Relaxed structures: CaGa4O7

In CaGa4O7, one O atom in 14 (site 1 of 4) was replaced by C or Ge. All runs used one cell of 24 atoms, in which the atoms and the lattice relaxed.

CaGa4O7 (C2/c), relaxed in N12 (VASP):
{"group": "C2/c", "cell": {"a": 13.03, "b": 9.105, "c": 5.599, "beta": 104.6}, "sites": [["Ca", "4e", 0, 0.2106, 0.75], ["Ga", "8f", 0.1218, 0.4358, 0.2442], ["Ga", "8f", 0.1579, 0.0842, 0.316], ["O", "4e", 0, 0.4655, 0.75], ["O", "8f", 0.1126, 0.2488, 0.1379], ["O", "8f", 0.1131, 0.0677, 0.5985], ["O", "8f", 0.1946, 0.4418, 0.5776]]}

C substituting for O (site 1 of 4) in CaGa4O7 (C2/c), 1 in 14, spin-polarized, relaxed in HSE06 (our DFT code):
24
Lattice="1.5024 0 -5.3949 -6.8005 -4.5566 -0.0206 -6.8005 4.5566 -0.0206" pbc="T T T"
O -10.767 -0.542 -5.047
O -2.72 0.547 -4.922
O -3.987 -2.258 -4.72
Ga -0.953 0.779 -4.332
Ga -4.026 -0.552 -4.115
O -5.674 0.3 -4.067
Ca -5.674 2.695 -4.067
Ga -7.322 -0.552 -4.019
Ga -10.394 0.779 -3.802
O -7.36 -2.258 -3.413
O -8.627 0.547 -3.211
O -0.58 -0.542 -3.086
O -3.461 -0.527 -2.323
O -11.401 0.571 -2.287
O -4.584 2.262 -2.02
Ga -1.731 -0.791 -1.673
Ca -6.425 -2.916 -1.369
C -6.425 -0.187 -1.369
Ga -8.21 0.566 -1.369
Ga -4.64 0.566 -1.37
Ga -11.119 -0.791 -1.066
O -8.266 2.262 -0.718
O -1.449 0.571 -0.452
O -9.389 -0.527 -0.415

C substituting for O (site 1 of 4) in CaGa4O7 (C2/c), 1 in 14, spin-polarized, relaxed in PBEsol (our DFT code):
24
Lattice="1.525 0 -5.3711 -6.8106 -4.5379 0.0051 -6.8106 4.5379 0.0051" pbc="T T T"
O -10.779 -0.534 -5.005
O -2.716 0.581 -4.891
O -3.977 -2.246 -4.72
Ga -0.946 0.785 -4.297
Ga -4.024 -0.539 -4.111
O -5.667 0.339 -4.023
Ca -5.667 2.73 -4.023
Ga -7.309 -0.539 -3.935
Ga -10.388 0.785 -3.75
O -7.357 -2.246 -3.326
O -8.618 0.581 -3.156
O -0.555 -0.534 -3.041
O -3.468 -0.557 -2.31
O -11.415 0.563 -2.25
O -4.571 2.246 -2.032
Ga -1.738 -0.799 -1.653
Ga -4.656 0.55 -1.372
Ca -6.429 -2.952 -1.338
C -6.429 -0.216 -1.338
Ga -8.203 0.55 -1.304
Ga -11.121 -0.799 -1.023
O -8.288 2.246 -0.643
O -9.39 -0.557 -0.366
O -1.443 0.563 -0.426

C substituting for O (site 1 of 4) in CaGa4O7 (C2/c), 1 in 14, spin-polarized, relaxed in r2SCAN (our DFT code):
24
Lattice="1.5141 0 -5.3866 -6.8036 -4.5333 -0.0067 -6.8036 4.5333 -0.0067" pbc="T T T"
O -10.765 -0.527 -5.048
O -2.721 0.568 -4.896
O -3.973 -2.235 -4.723
Ga -0.956 0.784 -4.305
Ga -4.024 -0.538 -4.097
Ga -7.312 -0.538 -3.996
O -5.668 0.318 -4.047
Ca -5.668 2.714 -4.047
Ga -10.38 0.784 -3.789
O -7.363 -2.235 -3.371
O -8.616 0.568 -3.197
O -0.572 -0.527 -3.046
O -3.466 -0.546 -2.304
O -11.4 0.556 -2.288
O -4.566 2.236 -2.028
Ga -1.74 -0.796 -1.651
Ca -6.425 -2.935 -1.353
C -6.425 -0.203 -1.353
Ga -8.2 0.55 -1.351
Ga -4.65 0.55 -1.356
Ga -11.11 -0.796 -1.056
O -8.284 2.236 -0.678
O -9.384 -0.546 -0.403
O -1.45 0.556 -0.419

C substituting for O (site 1 of 4) in CaGa4O7 (C2/c), 1 in 14, spin-polarized, relaxed in N12 (VASP):
24
Lattice="1.4973 0 -5.3653 -6.7551 -4.537 -0.0143 -6.7551 4.537 -0.0143" pbc="T T T"
O -10.697 -0.552 -4.99
O -2.689 0.543 -4.908
O -3.965 -2.252 -4.695
Ga -0.93 0.778 -4.316
Ga -3.987 -0.548 -4.104
Ga -7.277 -0.548 -3.972
O -5.632 0.307 -4.038
Ca -5.632 2.686 -4.038
Ga -10.334 0.778 -3.76
O -7.3 -2.252 -3.382
O -8.576 0.543 -3.168
O -0.567 -0.552 -3.086
O -3.426 -0.518 -2.32
O -11.336 0.575 -2.251
O -4.565 2.255 -2.008
Ga -1.705 -0.788 -1.67
Ca -6.381 -2.891 -1.356
C -6.381 -0.207 -1.356
Ga -4.618 0.558 -1.377
Ga -8.143 0.558 -1.334
Ga -11.056 -0.788 -1.041
O -8.197 2.255 -0.704
O -1.426 0.575 -0.461
O -9.335 -0.518 -0.391

C substituting for O (site 1 of 4) in CaGa4O7 (C2/c), 1 in 14, spin-polarized, relaxed in r2SCAN+D3(BJ)-ATM (our DFT code):
24
Lattice="1.5097 0 -5.3761 -6.7879 -4.5202 -0.0079 -6.7879 4.5202 -0.0079" pbc="T T T"
O -10.743 -0.529 -5.041
O -2.717 0.577 -4.885
O -3.962 -2.226 -4.722
Ga -0.954 0.783 -4.294
Ga -4.015 -0.534 -4.09
Ga -7.296 -0.534 -3.989
O -5.656 0.321 -4.04
Ca -5.656 2.705 -4.04
Ga -10.357 0.783 -3.786
O -7.349 -2.226 -3.358
O -8.594 0.577 -3.195
O -0.568 -0.529 -3.039
O -3.46 -0.554 -2.299
O -11.373 0.559 -2.285
O -4.548 2.227 -2.034
Ga -1.736 -0.796 -1.646
Ca -6.41 -2.927 -1.352
C -6.41 -0.203 -1.352
Ga -4.638 0.546 -1.354
Ga -8.183 0.546 -1.349
Ga -11.085 -0.796 -1.058
O -8.273 2.227 -0.67
O -9.361 -0.554 -0.405
O -1.448 0.559 -0.419

Ge substituting for O (site 1 of 4) in CaGa4O7 (C2/c), 1 in 14, relaxed in HSE06 (our DFT code):
24
Lattice="1.4445 -0.0302 -5.3244 -7.1117 -4.9027 -0.2002 -6.954 4.6632 -0.1043" pbc="T T T"
O -11.2 -0.581 -5.381
O -2.99 0.481 -4.798
O -4.204 -2.398 -4.711
Ga -7.855 -0.841 -4.235
Ga -1.245 0.745 -4.189
Ga -10.755 0.676 -4.06
Ca -5.848 3.174 -4.073
Ga -4.228 -0.749 -3.988
O -6.079 -0.235 -3.847
O -8.02 -2.549 -3.652
O -9.033 0.413 -3.419
O -0.681 -0.452 -2.866
O -11.927 0.206 -2.728
O -3.522 -0.445 -2.285
O -4.605 2.381 -2.053
Ge -6.467 -0.778 -1.836
Ca -6.83 -3.583 -1.556
Ga -8.431 0.56 -1.581
Ga -1.902 -0.905 -1.545
Ga -11.415 -0.958 -1.386
Ga -4.775 0.721 -1.322
O -8.526 2.213 -0.776
O -9.746 -0.548 -0.687
O -1.509 0.332 -0.211

Ge substituting for O (site 1 of 4) in CaGa4O7 (C2/c), 1 in 14, relaxed in PBEsol (our DFT code):
24
Lattice="1.4571 -0.0284 -5.3047 -7.1145 -4.8952 -0.1818 -6.9088 4.5855 -0.0764" pbc="T T T"
O -11.169 -0.661 -5.323
O -4.244 -2.393 -4.762
O -2.975 0.506 -4.755
Ga -7.825 -0.871 -4.168
Ga -1.218 0.728 -4.15
Ga -4.215 -0.753 -3.988
Ga -10.726 0.622 -4.015
Ca -5.799 3.057 -4.048
O -6.053 -0.193 -3.827
O -7.975 -2.576 -3.538
O -8.993 0.404 -3.367
O -0.646 -0.49 -2.84
O -11.899 0.188 -2.672
O -3.513 -0.495 -2.272
O -4.563 2.342 -2.087
Ge -6.403 -0.847 -1.817
Ca -6.845 -3.598 -1.523
Ga -1.887 -0.93 -1.528
Ga -8.371 0.49 -1.518
Ga -11.382 -1.006 -1.353
Ga -4.76 0.703 -1.309
O -9.701 -0.637 -0.655
O -8.471 2.133 -0.675
O -1.5 0.332 -0.204

Ge substituting for O (site 1 of 4) in CaGa4O7 (C2/c), 1 in 14, relaxed in r2SCAN (our DFT code):
24
Lattice="1.4433 -0.0279 -5.3145 -7.103 -4.8708 -0.1972 -6.9248 4.6027 -0.0994" pbc="T T T"
O -11.176 -0.642 -5.35
O -2.974 0.482 -4.783
O -4.247 -2.389 -4.74
Ga -7.831 -0.838 -4.213
Ga -1.225 0.728 -4.171
Ca -5.825 3.028 -4.069
Ga -4.222 -0.745 -3.993
Ga -10.743 0.639 -4.047
O -6.059 -0.172 -3.862
O -7.993 -2.542 -3.608
O -9.012 0.421 -3.409
O -0.66 -0.487 -2.863
O -11.892 0.218 -2.688
O -3.509 -0.471 -2.289
O -4.548 2.345 -2.083
Ge -6.44 -0.763 -1.836
Ga -8.412 0.535 -1.567
Ca -6.825 -3.543 -1.537
Ga -1.889 -0.906 -1.542
Ga -11.386 -0.975 -1.375
Ga -4.741 0.705 -1.318
O -9.712 -0.584 -0.681
O -8.521 2.168 -0.723
O -1.511 0.351 -0.226

Ge substituting for O (site 1 of 4) in CaGa4O7 (C2/c), 1 in 14, relaxed in N12 (VASP):
24
Lattice="1.4496 -0.0366 -5.297 -7.0734 -4.8883 -0.1879 -6.8983 4.6221 -0.0762" pbc="T T T"
O -11.122 -0.605 -5.316
O -2.956 0.487 -4.762
O -4.184 -2.381 -4.697
Ga -7.793 -0.852 -4.161
Ga -1.211 0.733 -4.171
Ga -4.194 -0.739 -3.965
Ga -10.686 0.658 -4.006
Ca -5.79 3.12 -4.036
O -6.025 -0.213 -3.816
O -7.929 -2.567 -3.595
O -8.973 0.393 -3.359
O -0.663 -0.472 -2.857
O -11.845 0.197 -2.672
O -3.502 -0.46 -2.263
O -4.587 2.367 -2.034
Ge -6.4 -0.845 -1.8
Ca -6.802 -3.604 -1.551
Ga -1.884 -0.918 -1.542
Ga -8.348 0.52 -1.527
Ga -11.34 -0.973 -1.342
Ga -4.763 0.713 -1.308
O -8.435 2.176 -0.733
O -9.677 -0.577 -0.641
O -1.496 0.323 -0.218

Ge substituting for O (site 1 of 4) in CaGa4O7 (C2/c), 1 in 14, relaxed in r2SCAN+D3(BJ)-ATM (our DFT code):
24
Lattice="1.4299 -0.0319 -5.3036 -7.0809 -4.8354 -0.2125 -6.8986 4.5622 -0.1059" pbc="T T T"
O -11.16 -0.683 -5.333
O -4.272 -2.378 -4.763
O -2.963 0.483 -4.778
Ga -7.807 -0.831 -4.209
Ga -1.211 0.711 -4.165
Ga -10.731 0.62 -4.053
Ca -5.817 2.89 -4.075
Ga -4.217 -0.741 -4.004
O -6.04 -0.118 -3.881
O -7.959 -2.532 -3.598
O -8.992 0.429 -3.423
O -0.643 -0.52 -2.877
O -11.838 0.259 -2.653
O -3.497 -0.487 -2.303
O -4.512 2.328 -2.101
Ge -6.418 -0.736 -1.85
Ga -1.877 -0.904 -1.552
Ga -8.402 0.525 -1.58
Ca -6.809 -3.497 -1.543
Ga -11.356 -0.974 -1.378
Ga -4.702 0.697 -1.322
O -9.674 -0.608 -0.689
O -8.518 2.141 -0.714
O -1.519 0.376 -0.261
